Relaxed structures: La2YLuO6

One point defect at a time was put into La2YLuO6: O vacancy (site 3 of 3); Lu-on-Y antisite; Y-on-Lu antisite. The perfect cell has 40 atoms. Its lattice was held, and the atoms relaxed.

La2YLuO6 (P21/c), relaxed in HSE06:
{"group": "P2_1/c", "cell": {"a": 5.838, "b": 6.04, "c": 10.275, "beta": 124.54}, "sites": [["La", "4e", 0.2342, 0.549, 0.7504], ["Lu", "2c", 0, 0, 0.5], ["O", "4e", 0.1233, 0.6973, 0.4312], ["O", "4e", 0.2367, 0.1939, 0.4326], ["O", "4e", 0.3748, 0.5573, 0.2477], ["Y", "2b", 0.5, 0, 0]]}

A neutral O vacancy (site 3 of 3) in La2YLuO6 (P21/c), 40-atom cell, relaxed in HSE06:
39
Lattice="-5.8378 6.0403 0.0043 -5.8378 -6.0403 0.0043 -0.0061 0 8.4643" pbc="T T T"
Lu -5.845 -3.021 0.047
Y -8.748 0.01 0.028
O -4.089 -4.216 0.623
O -4.743 -1.206 0.587
O -4.079 1.835 0.557
O -4.717 4.856 0.574
La -5.778 -5.757 2.103
O -6.605 -3.39 2.11
La -8.868 -2.728 2.085
La -2.989 -2.747 2.141
O -2.219 -0.369 2.133
O -7.991 -0.334 2.144
La -5.719 0.323 2.137
O -6.562 2.692 2.089
O -10.516 -1.171 3.631
O -4.06 1.81 3.616
O -4.739 -1.164 3.72
O -9.888 1.831 3.684
Y -5.866 -3.022 4.209
Lu -8.756 -0.006 4.215
Lu -2.933 -0.011 4.245
Y -5.809 3.051 4.239
O -1.821 -1.855 4.764
O -7.633 -1.819 4.829
O -6.988 1.196 4.787
O -1.166 1.164 4.791
La -5.949 -0.25 6.327
O -9.439 0.324 6.339
O -3.687 0.353 6.327
La -8.568 2.685 6.326
La -2.787 2.735 6.377
O -5.084 3.4 6.36
La -5.884 5.837 6.366
O -6.982 1.221 7.858
O -7.632 4.174 7.887
O -7.646 -1.876 7.974
O -1.131 1.16 7.952
Lu -5.836 3.04 8.445
Y -2.945 -0.035 8.45

A neutral Lu-on-Y antisite in La2YLuO6 (P21/c), 40-atom cell, relaxed in HSE06:
40
Lattice="-5.8378 6.0403 0.0043 -5.8378 -6.0403 0.0043 -0.0061 0 8.4643" pbc="T T T"
Lu -5.838 -3.02 0.004
Lu -8.757 0 0.006
Y -2.919 0 0.002
Lu -5.838 3.02 0.004
O -4.714 -1.196 0.584
O -9.894 1.832 0.562
O -4.066 1.847 0.57
O -4.697 4.855 0.564
La -5.734 -5.747 2.112
O -6.577 -3.366 2.1
La -8.852 -2.718 2.109
La -3.014 -2.73 2.111
O -2.171 -0.351 2.136
O -8.035 -0.33 2.122
La -5.753 0.295 2.116
O -6.577 2.681 2.101
O -4.041 1.831 3.647
O -10.533 -1.171 3.667
O -4.696 -1.173 3.655
O -9.881 1.825 3.66
Y -5.841 -3.02 4.236
Lu -8.76 0 4.239
Lu -2.922 0 4.234
Y -5.841 3.02 4.236
O -7.638 -1.825 4.817
O -1.803 -1.831 4.822
O -6.987 1.171 4.81
O -1.148 1.173 4.814
O -3.673 0.351 6.333
O -5.105 -2.674 6.373
La -5.948 -0.293 6.36
O -9.484 0.33 6.355
La -8.667 2.718 6.368
La -2.83 2.73 6.357
O -5.105 3.359 6.372
La -5.929 5.746 6.357
O -6.967 -4.845 7.889
O -7.625 -1.832 7.915
O -6.984 1.186 7.909
O -7.615 4.193 7.902

A neutral Y-on-Lu antisite in La2YLuO6 (P21/c), 40-atom cell, relaxed in HSE06:
40
Lattice="-5.8378 6.0403 0.0043 -5.8378 -6.0403 0.0043 -0.0061 0 8.4643" pbc="T T T"
Lu -5.838 -3.02 0.004
Y -8.757 0 0.006
Y -2.919 0 0.002
Lu -5.838 3.02 0.004
O -4.065 -4.194 0.566
O -4.718 -1.192 0.582
O -4.062 1.852 0.574
O -4.718 4.85 0.575
La -5.736 -5.743 2.116
O -6.584 -3.372 2.101
La -8.854 -2.718 2.115
La -3.016 -2.731 2.104
O -2.159 -0.362 2.118
O -8.024 -0.34 2.14
La -5.755 0.299 2.112
O -6.585 2.674 2.1
O -4.716 -1.177 3.643
O -4.05 1.845 3.636
O -10.536 -1.169 3.668
O -9.878 1.83 3.655
Y -5.841 -3.02 4.236
Lu -8.76 0 4.239
Y -2.922 0 4.234
Y -5.841 3.02 4.236
O -6.966 -4.863 4.83
O -7.642 -1.83 4.822
O -1.794 -1.845 4.833
O -6.984 1.169 4.809
O -9.495 0.34 6.337
O -5.097 -2.668 6.372
La -5.946 -0.297 6.357
O -3.685 0.362 6.351
La -8.665 2.718 6.362
La -2.828 2.731 6.364
O -5.097 3.366 6.373
La -5.927 5.741 6.361
O -6.963 -4.848 7.891
O -7.617 -1.847 7.906
O -6.964 1.19 7.898
O -7.62 4.188 7.899
